Relaxed structures: MgCu2O4

One point defect at a time was put into MgCu2O4: Mg vacancy; Cu vacancy (6-fold site); Cu vacancy (4-fold site). The perfect cell has 28 atoms. Its lattice was held, and the atoms relaxed.

MgCu2O4 (Imma), spin-polarized, relaxed in r2SCAN (doubtful):
{"group": "Imma", "cell": {"a": 5.773, "b": 5.823, "c": 8.333}, "sites": [["Cu", "4c", 0.25, 0.25, 0.25], ["Cu", "4e", 0, 0.25, 0.6145], ["Mg", "4a", 0, 0, 0], ["O", "8h", 0, 0.0158, 0.2464], ["O", "8i", 0.2413, 0.25, 0.0207]]}

A neutral Mg vacancy in MgCu2O4 (Imma), 28-atom cell, spin-polarized, relaxed in r2SCAN:
{"group": "P2/m", "cell": {"a": 5.823, "b": 5.773, "c": 8.333, "beta": 90.0}, "sites": [["Cu", "2m", 0.2597, 0, 0.3876], ["Cu", "2n", 0.2341, 0.5, 0.1082], ["Cu", "4o", 0.2462, 0.2489, 0.7525], ["Mg", "1d", 0.5, 0, 0], ["Mg", "1f", 0, 0.5, 0.5], ["Mg", "1h", 0.5, 0.5, 0.5], ["O", "2m", 0.0187, 0, 0.2541], ["O", "2m", 0.4594, 0, 0.7526], ["O", "2n", 0.0328, 0.5, 0.747], ["O", "2n", 0.4826, 0.5, 0.2532], ["O", "4o", 0.2499, 0.2598, 0.5269], ["O", "4o", 0.2545, 0.2487, 0.9735]]}

A neutral Mg vacancy in MgCu2O4 (Imma), 28-atom cell, spin-polarized, relaxed in PBEsol (doubtful):
{"group": "P2/m", "cell": {"a": 5.808, "b": 5.848, "c": 8.207, "beta": 90.0}, "sites": [["Cu", "2m", 0.2458, 0, 0.3813], ["Cu", "2n", 0.243, 0.5, 0.1091], ["Cu", "4o", 0.2477, 0.2492, 0.7503], ["Mg", "1d", 0.5, 0, 0], ["Mg", "1f", 0, 0.5, 0.5], ["Mg", "1h", 0.5, 0.5, 0.5], ["O", "2m", 0.0206, 0, 0.7389], ["O", "2m", 0.4816, 0, 0.7475], ["O", "2n", 0.0162, 0.5, 0.7495], ["O", "2n", 0.4851, 0.5, 0.7516], ["O", "4o", 0.25, 0.262, 0.5199], ["O", "4o", 0.2561, 0.2473, 0.9759]]}

A neutral Cu vacancy (6-fold site) in MgCu2O4 (Imma), 28-atom cell, spin-polarized, relaxed in r2SCAN (doubtful):
{"group": "P2/m", "cell": {"a": 5.773, "b": 5.823, "c": 8.333, "beta": 90.0}, "sites": [["Cu", "1b", 0, 0.5, 0], ["Cu", "1c", 0, 0, 0.5], ["Cu", "1g", 0.5, 0, 0.5], ["Cu", "2m", 0.2416, 0, 0.8645], ["Cu", "2n", 0.2348, 0.5, 0.6316], ["Mg", "4o", 0.2594, 0.2491, 0.2435], ["O", "2m", 0.0156, 0, 0.2745], ["O", "2m", 0.4992, 0, 0.2742], ["O", "2n", 0.0211, 0.5, 0.2323], ["O", "2n", 0.4863, 0.5, 0.2822], ["O", "4o", 0.2246, 0.249, 0.9999], ["O", "4o", 0.2404, 0.2262, 0.4972]]}

A neutral Cu vacancy (6-fold site) in MgCu2O4 (Imma), 28-atom cell, spin-polarized, relaxed in PBEsol:
{"group": "P2/m", "cell": {"a": 5.848, "b": 5.808, "c": 8.207, "beta": 90.0}, "sites": [["Cu", "1a", 0, 0, 0], ["Cu", "1d", 0.5, 0, 0], ["Cu", "1h", 0.5, 0.5, 0.5], ["Cu", "2m", 0.2612, 0, 0.6352], ["Cu", "2n", 0.2628, 0.5, 0.8678], ["Mg", "4o", 0.2368, 0.2508, 0.2577], ["O", "2m", 0.0004, 0, 0.2309], ["O", "2m", 0.4777, 0, 0.2276], ["O", "2n", 0.0129, 0.5, 0.222], ["O", "2n", 0.4772, 0.5, 0.266], ["O", "4o", 0.258, 0.2261, 0.9993], ["O", "4o", 0.2757, 0.255, 0.505]]}

A neutral Cu vacancy (4-fold site) in MgCu2O4 (Imma), 28-atom cell, spin-polarized, relaxed in r2SCAN:
27
Lattice="0 5.8234 0 5.7731 0 0 0 0 -8.3334" pbc="T T T"
Mg 0 2.912 -8.323
Mg 0 5.823 -8.323
O 1.382 1.456 -8.147
O 4.391 1.456 -8.147
Cu 2.887 4.368 -7.391
O 2.887 0.046 -6.277
O 0 0.084 -6.252
Cu 1.469 1.456 -6.283
Cu 4.304 1.456 -6.283
O 0 2.827 -6.252
O 2.887 2.866 -6.277
Cu 0 4.368 -5.081
O 1.658 1.456 -4.48
O 4.115 1.456 -4.48
Mg 2.887 2.954 -4.147
Mg 2.887 5.781 -4.147
O 1.488 4.368 -3.952
O 4.285 4.368 -3.952
O 2.887 3.024 -2.089
O 2.887 5.711 -2.089
O 0 3.131 -2.009
Cu 1.43 4.368 -2.049
Cu 4.343 4.368 -2.049
O 0 5.604 -2.009
Cu 2.887 1.456 -0.971
O 1.394 4.368 -0.159
O 4.379 4.368 -0.159

A neutral Cu vacancy (4-fold site) in MgCu2O4 (Imma), 28-atom cell, spin-polarized, relaxed in PBEsol:
27
Lattice="0 5.8084 0 5.8483 0 0 0 0 -8.2065" pbc="T T T"
Mg 0 0.001 -8.193
Mg 0 2.904 -8.193
O 1.382 1.452 -8.044
O 4.467 1.452 -8.044
Cu 2.924 4.356 -7.286
O 2.924 0.072 -6.209
Cu 1.484 1.452 -6.181
Cu 4.364 1.452 -6.181
O 2.924 2.832 -6.209
O 0 0.093 -6.124
O 0 2.811 -6.124
Cu 0 4.356 -5
O 1.668 1.452 -4.385
O 4.18 1.452 -4.385
Mg 2.924 2.939 -4.098
Mg 2.924 5.774 -4.098
O 1.529 4.356 -3.925
O 4.32 4.356 -3.925
O 2.924 3.047 -2.031
O 0 3.142 -2.009
Cu 1.449 4.356 -2.021
Cu 4.399 4.356 -2.021
O 0 5.57 -2.009
O 2.924 5.666 -2.031
Cu 2.924 1.452 -0.948
O 1.392 4.356 -0.124
O 4.456 4.356 -0.124
